Relaxed structures: Sn3Ge2S2Se8

In Sn3Ge2S2Se8, one S atom in 6 was replaced by P, Cl or Bi. All runs used one cell of 45 atoms, in which the atoms and the lattice relaxed.

Sn3Ge2S2Se8 (P-3m1), relaxed in rVV10:
{"group": "P-3m1", "cell": {"a": 3.84, "c": 29.11}, "sites": [["Ge", "2c", 0, 0, 0.0912], ["S", "2d", "1/3", "2/3", 0.4498], ["Se", "2d", "1/3", "2/3", 0.0385], ["Se", "2d", "1/3", "2/3", 0.2392], ["Se", "2d", "1/3", "2/3", 0.6479], ["Se", "2d", "1/3", "2/3", 0.8579], ["Sn", "1b", 0, 0, 0.5], ["Sn", "2c", 0, 0, 0.2959]]}

Sn3Ge2S2Se8 (P-3m1), relaxed in HSE06+D3(BJ):
{"group": "P-3m1", "cell": {"a": 3.66, "c": 29.455}, "sites": [["Ge", "2c", 0, 0, 0.0971], ["S", "2d", "1/3", "2/3", 0.5488], ["Se", "2d", "1/3", "2/3", 0.1462], ["Se", "2d", "1/3", "2/3", 0.3537], ["Se", "2d", "1/3", "2/3", 0.7553], ["Se", "2d", "1/3", "2/3", 0.952], ["Sn", "1b", 0, 0, 0.5], ["Sn", "2c", 0, 0, 0.2993]]}

P substituting for S in Sn3Ge2S2Se8 (P-3m1), 1 in 6, relaxed in rVV10:
{"group": "P31m", "cell": {"a": 6.727, "c": 28.133}, "sites": [["Ge", "3c", 0, 0.3333, 0.9094], ["Ge", "3c", 0, 0.3338, 0.0914], ["P", "1a", 0, 0, 0.4457], ["S", "2b", "1/3", "2/3", 0.4465], ["S", "3c", 0, 0.6585, 0.5495], ["Se", "1a", 0, 0, 0.0361], ["Se", "1a", 0, 0, 0.2407], ["Se", "1a", 0, 0, 0.6446], ["Se", "1a", 0, 0, 0.8579], ["Se", "2b", "1/3", "2/3", 0.0361], ["Se", "2b", "1/3", "2/3", 0.2409], ["Se", "2b", "1/3", "2/3", 0.6447], ["Se", "2b", "1/3", "2/3", 0.8579], ["Se", "3c", 0, 0.6663, 0.1431], ["Se", "3c", 0, 0.667, 0.9648], ["Se", "3c", 0, 0.667, 0.7607], ["Se", "3c", 0, 0.6694, 0.3571], ["Sn", "3c", 0, 0.3321, 0.2992], ["Sn", "3c", 0, 0.3331, 0.7021], ["Sn", "3c", 0, 0.3333, 0.4969]]}

P substituting for S in Sn3Ge2S2Se8 (P-3m1), 1 in 6, relaxed in HSE06+D3(BJ):
{"group": "P31m", "cell": {"a": 6.369, "c": 28.758}, "sites": [["Ge", "3c", 0, 0.3334, 0.9025], ["Ge", "3c", 0, 0.3337, 0.0993], ["P", "1a", 0, 0, 0.4456], ["S", "2b", "1/3", "2/3", 0.4468], ["S", "3c", 0, 0.6618, 0.5465], ["Se", "1a", 0, 0, 0.0493], ["Se", "1a", 0, 0, 0.2483], ["Se", "1a", 0, 0, 0.642], ["Se", "1a", 0, 0, 0.8524], ["Se", "2b", "1/3", "2/3", 0.0492], ["Se", "2b", "1/3", "2/3", 0.2487], ["Se", "2b", "1/3", "2/3", 0.6419], ["Se", "2b", "1/3", "2/3", 0.8525], ["Se", "3c", 0, 0.6662, 0.1495], ["Se", "3c", 0, 0.6665, 0.7532], ["Se", "3c", 0, 0.6668, 0.9527], ["Se", "3c", 0, 0.6691, 0.3602], ["Sn", "3c", 0, 0.332, 0.3044], ["Sn", "3c", 0, 0.3332, 0.6973], ["Sn", "3c", 0, 0.3333, 0.4957]]}

Cl substituting for S in Sn3Ge2S2Se8 (P-3m1), 1 in 6, relaxed in rVV10:
{"group": "P31m", "cell": {"a": 6.686, "c": 29.028}, "sites": [["Cl", "1a", 0, 0, 0.5531], ["Ge", "3c", 0, 0.6666, 0.0899], ["Ge", "3c", 0, 0.6667, 0.9103], ["S", "2b", "1/3", "2/3", 0.5509], ["S", "3c", 0, 0.3219, 0.4486], ["Se", "1a", 0, 0, 0.1406], ["Se", "1a", 0, 0, 0.3501], ["Se", "1a", 0, 0, 0.763], ["Se", "1a", 0, 0, 0.9636], ["Se", "2b", "1/3", "2/3", 0.1406], ["Se", "2b", "1/3", "2/3", 0.3506], ["Se", "2b", "1/3", "2/3", 0.7631], ["Se", "2b", "1/3", "2/3", 0.9636], ["Se", "3c", 0, 0.3333, 0.8597], ["Se", "3c", 0, 0.3333, 0.0367], ["Se", "3c", 0, 0.3336, 0.2374], ["Se", "3c", 0, 0.3338, 0.6501], ["Sn", "3c", 0, 0.648, 0.4975], ["Sn", "3c", 0, 0.6665, 0.7064], ["Sn", "3c", 0, 0.6665, 0.294]]}

Cl substituting for S in Sn3Ge2S2Se8 (P-3m1), 1 in 6, relaxed in HSE06+D3(BJ):
{"group": "P31m", "cell": {"a": 6.356, "c": 29.538}, "sites": [["Cl", "1a", 0, 0, 0.551], ["Ge", "3c", 0, 0.6666, 0.0973], ["Ge", "3c", 0, 0.6667, 0.9032], ["S", "2b", "1/3", "2/3", 0.5489], ["S", "3c", 0, 0.3221, 0.4501], ["Se", "1a", 0, 0, 0.1464], ["Se", "1a", 0, 0, 0.3524], ["Se", "1a", 0, 0, 0.7565], ["Se", "1a", 0, 0, 0.9521], ["Se", "2b", "1/3", "2/3", 0.1463], ["Se", "2b", "1/3", "2/3", 0.3528], ["Se", "2b", "1/3", "2/3", 0.7564], ["Se", "2b", "1/3", "2/3", 0.9521], ["Se", "3c", 0, 0.3333, 0.0484], ["Se", "3c", 0, 0.3333, 0.8542], ["Se", "3c", 0, 0.3335, 0.2439], ["Se", "3c", 0, 0.3336, 0.6478], ["Sn", "3c", 0, 0.6495, 0.4976], ["Sn", "3c", 0, 0.6665, 0.2981], ["Sn", "3c", 0, 0.6667, 0.7023]]}

Bi substituting for S in Sn3Ge2S2Se8 (P-3m1), 1 in 6, relaxed in rVV10:
{"group": "P31m", "cell": {"a": 6.806, "c": 27.917}, "sites": [["Bi", "1a", 0, 0, 0.4299], ["Ge", "3c", 0, 0.3332, 0.9095], ["Ge", "3c", 0, 0.3345, 0.0904], ["S", "2b", "1/3", "2/3", 0.4484], ["S", "3c", 0, 0.6644, 0.5532], ["Se", "1a", 0, 0, 0.0344], ["Se", "1a", 0, 0, 0.2361], ["Se", "1a", 0, 0, 0.6487], ["Se", "1a", 0, 0, 0.8581], ["Se", "2b", "1/3", "2/3", 0.0347], ["Se", "2b", "1/3", "2/3", 0.2357], ["Se", "2b", "1/3", "2/3", 0.6485], ["Se", "2b", "1/3", "2/3", 0.8582], ["Se", "3c", 0, 0.6662, 0.1421], ["Se", "3c", 0, 0.6671, 0.7647], ["Se", "3c", 0, 0.6671, 0.9654], ["Se", "3c", 0, 0.6675, 0.3543], ["Sn", "3c", 0, 0.3297, 0.2938], ["Sn", "3c", 0, 0.3332, 0.7061], ["Sn", "3c", 0, 0.3526, 0.5012]]}

Bi substituting for S in Sn3Ge2S2Se8 (P-3m1), 1 in 6, relaxed in HSE06+D3(BJ) (doubtful: it relaxed to a cell whose proportions differ from the given one's by over 8%):
{"group": "P31m", "cell": {"a": 6.359, "c": 29.663}, "sites": [["Bi", "1a", 0, 0, 0.4363], ["Ge", "3c", 0, 0.333, 0.0955], ["Ge", "3c", 0, 0.3333, 0.903], ["S", "2b", "1/3", "2/3", 0.4535], ["S", "3c", 0, 0.66, 0.5538], ["Se", "1a", 0, 0, 0.0468], ["Se", "1a", 0, 0, 0.242], ["Se", "1a", 0, 0, 0.6492], ["Se", "1a", 0, 0, 0.8545], ["Se", "2b", "1/3", "2/3", 0.047], ["Se", "2b", "1/3", "2/3", 0.2417], ["Se", "2b", "1/3", "2/3", 0.6494], ["Se", "2b", "1/3", "2/3", 0.8545], ["Se", "3c", 0, 0.6629, 0.3502], ["Se", "3c", 0, 0.6665, 0.9518], ["Se", "3c", 0, 0.667, 0.1443], ["Se", "3c", 0, 0.667, 0.7573], ["Sn", "3c", 0, 0.3326, 0.2957], ["Sn", "3c", 0, 0.3334, 0.7032], ["Sn", "3c", 0, 0.3375, 0.5049]]}
